Relaxed structures: PdGa

In PdGa, every Pd atom was replaced by Rh or Au. Each began in the structure of PdGa, and the atoms and the lattice relaxed within its symmetry.

RhGa (P213), relaxed in PBEsol (VASP):
{"group": "P2_13", "cell": {"a": 4.805}, "sites": [["Ga", "4a", 0.1571, 0.3429, 0.6571], ["Rh", "4a", 0.144, 0.144, 0.144]]}

AuGa (P213), unstable to distortion according to a learned potential, relaxed in PBEsol (VASP):
{"group": "P2_13", "cell": {"a": 5.196}, "sites": [["Au", "4a", 0.1892, 0.1892, 0.1892], ["Ga", "4a", 0.1818, 0.3182, 0.6818]]}

AuGa (P213), held on the lattice of PdGa, relaxed in PBEsol (VASP):
{"group": "P2_13", "cell": {"a": 4.88}, "sites": [["Au", "4a", 0.1615, 0.1615, 0.1615], ["Ga", "4a", 0.1545, 0.3455, 0.6545]]}
